Crystal record: CoNi2Al4 (C2/m)

The starting structure is that of Al (Fm-3m), with 2/7 of the Al replaced by Ni and 1/7 of the Al replaced by Co in one ordered arrangement.

Method
r2SCAN: meta-GGA DFT (VASP), gave the structure

Computing times, on virtual CPUs of a shared Intel Xeon server
Method | k-points | One run
r2SCAN (VASP) | 14×14×7 | not given
r2SCAN (GPAW) | 14×14×7 | 21 min on 8 CPUs
One run is the wall time to compute the 7-atom cell from scratch, at fixed geometry with those k-points, plus any analysis of its bands, orbitals and charges, which differs between methods.

The properties listed below are for a state with no moment on Co or Ni. The density of states is a broadened average over interpolated bands, and can be 20% or more from the value at the Fermi level itself.

Structure
The crystal is monoclinic (C2/m). Its primitive cell in JSON:
{"lattice_angstrom": [[4.3768, -1.559, 0.421], [4.3768, 1.559, 0.421], [-0.0389, 0.0, 6.2317]], "species": ["Al", "Al", "Al", "Al", "Co", "Ni", "Ni"], "fractional": [[0.5681, 0.5681, 0.7986], [0.3003, 0.3003, 0.6501], [0.6997, 0.6997, 0.3499], [0.4319, 0.4319, 0.2014], [0.0, 0.0, 0.5], [0.8589, 0.8589, 0.9222], [0.1411, 0.1411, 0.0778]]}

Properties
Property | r2SCAN
Formation energy (eV/atom) | −0.500
Volume per atom (Å³) | 12.16
Density of states at E_F (states/eV per atom) | 0.33

It has no band gap in r2SCAN, and the states at the Fermi level are mainly Co d and Ni d. The machine-learned potential SevenNet-l3i5 has no result, as it relaxes the parent to another structure. The force field EAM has no result, as it relaxes the parent to another structure.